Relaxed structures: GeSb2Te4

In GeSb2Te4, one Ge atom in 4 was replaced by Mg, Pt or Pb. All runs used one cell of 28 atoms, in which the atoms and the lattice relaxed.

Mg substituting for Ge in GeSb2Te4 (R3m), 1 in 4, relaxed in r2SCAN+rVV10:
{"group": "R3m", "cell": {"a": 8.459, "c": 42.741}, "sites": [["Ge", "9b", 0.005, 0.5025, 0.495], ["Mg", "3a", 0, 0, 0.4959], ["Sb", "3a", 0, 0, 0.0183], ["Sb", "3a", 0, 0, 0.2601], ["Sb", "9b", 0.0003, 0.5001, 0.0138], ["Sb", "9b", 0.0041, 0.502, 0.2518], ["Te", "3a", 0, 0, 0.1295], ["Te", "3a", 0, 0, 0.3873], ["Te", "3a", 0, 0, 0.6333], ["Te", "3a", 0, 0, 0.8787], ["Te", "9b", 0.0028, 0.5014, 0.6337], ["Te", "9b", 0.0033, 0.5017, 0.3885], ["Te", "9b", 0.1672, 0.3343, 0.2125], ["Te", "9b", 0.1698, 0.3397, 0.4635]]}

Mg substituting for Ge in GeSb2Te4 (R3m), 1 in 4, relaxed in rVV10:
{"group": "R3m", "cell": {"a": 8.656, "c": 43.012}, "sites": [["Ge", "9b", 0.1681, 0.3362, 0.8391], ["Mg", "3a", 0, 0, 0.5087], ["Sb", "3a", 0, 0, 0.7418], ["Sb", "3a", 0, 0, 0.9815], ["Sb", "9b", 0.1669, 0.3338, 0.3181], ["Sb", "9b", 0.1683, 0.3366, 0.0806], ["Te", "3a", 0, 0, 0.1206], ["Te", "3a", 0, 0, 0.3658], ["Te", "3a", 0, 0, 0.6109], ["Te", "3a", 0, 0, 0.8722], ["Te", "9b", 0.0032, 0.5016, 0.1208], ["Te", "9b", 0.0079, 0.5039, 0.8716], ["Te", "9b", 0.167, 0.334, 0.6993], ["Te", "9b", 0.1674, 0.3347, 0.9435]]}

Pt substituting for Ge in GeSb2Te4 (R3m), 1 in 4, spin-polarized, relaxed in r2SCAN+rVV10:
{"group": "R3m", "cell": {"a": 8.36, "c": 42.444}, "sites": [["Ge", "9b", 0.1672, 0.3344, 0.8376], ["Pt", "3a", 0, 0, 0.4989], ["Sb", "3a", 0, 0, 0.7475], ["Sb", "3a", 0, 0, 0.9854], ["Sb", "9b", 0.0002, 0.5001, 0.985], ["Sb", "9b", 0.1676, 0.3352, 0.0806], ["Te", "3a", 0, 0, 0.1214], ["Te", "3a", 0, 0, 0.3662], ["Te", "3a", 0, 0, 0.6107], ["Te", "3a", 0, 0, 0.8709], ["Te", "9b", 0.0015, 0.5008, 0.3669], ["Te", "9b", 0.0187, 0.5094, 0.1245], ["Te", "9b", 0.1668, 0.3337, 0.944], ["Te", "9b", 0.1743, 0.3486, 0.2013]]}

Pt substituting for Ge in GeSb2Te4 (R3m), 1 in 4, spin-polarized, relaxed in rVV10 (doubtful):
{"group": "R3m", "cell": {"a": 8.569, "c": 42.707}, "sites": [["Ge", "9b", 0.0011, 0.5005, 0.4942], ["Pt", "3a", 0, 0, 0.4993], ["Sb", "3a", 0, 0, 0.0174], ["Sb", "3a", 0, 0, 0.2533], ["Sb", "9b", 0.0006, 0.5003, 0.016], ["Sb", "9b", 0.0022, 0.5011, 0.2528], ["Te", "3a", 0, 0, 0.1274], ["Te", "3a", 0, 0, 0.3906], ["Te", "3a", 0, 0, 0.6339], ["Te", "3a", 0, 0, 0.8786], ["Te", "9b", 0.0019, 0.5009, 0.3911], ["Te", "9b", 0.0178, 0.5089, 0.1301], ["Te", "9b", 0.1677, 0.3354, 0.9667], ["Te", "9b", 0.1764, 0.3528, 0.2087]]}

Pb substituting for Ge in GeSb2Te4 (R3m), 1 in 4, relaxed in r2SCAN+rVV10:
{"group": "R3m", "cell": {"a": 8.506, "c": 43.234}, "sites": [["Ge", "9b", 0.1701, 0.3401, 0.3389], ["Pb", "3a", 0, 0, 0.0027], ["Sb", "3a", 0, 0, 0.24], ["Sb", "3a", 0, 0, 0.4832], ["Sb", "9b", 0.167, 0.334, 0.8199], ["Sb", "9b", 0.1674, 0.3347, 0.58], ["Te", "3a", 0, 0, 0.1137], ["Te", "3a", 0, 0, 0.37], ["Te", "3a", 0, 0, 0.6201], ["Te", "3a", 0, 0, 0.8669], ["Te", "9b", 0.0193, 0.5097, 0.3727], ["Te", "9b", 0.1675, 0.3351, 0.4462], ["Te", "9b", 0.1682, 0.3363, 0.199], ["Te", "9b", 0.1711, 0.3423, 0.9512]]}

Pb substituting for Ge in GeSb2Te4 (R3m), 1 in 4, relaxed in rVV10:
{"group": "R3m", "cell": {"a": 8.697, "c": 43.451}, "sites": [["Ge", "9b", 0.1692, 0.3384, 0.3401], ["Pb", "3a", 0, 0, 0.0043], ["Sb", "3a", 0, 0, 0.2408], ["Sb", "3a", 0, 0, 0.4826], ["Sb", "9b", 0.167, 0.334, 0.8185], ["Sb", "9b", 0.1673, 0.3346, 0.5796], ["Te", "3a", 0, 0, 0.112], ["Te", "3a", 0, 0, 0.3721], ["Te", "3a", 0, 0, 0.6199], ["Te", "3a", 0, 0, 0.8662], ["Te", "9b", 0.0191, 0.5095, 0.3744], ["Te", "9b", 0.1669, 0.3339, 0.4448], ["Te", "9b", 0.1677, 0.3353, 0.1987], ["Te", "9b", 0.1704, 0.3408, 0.9516]]}
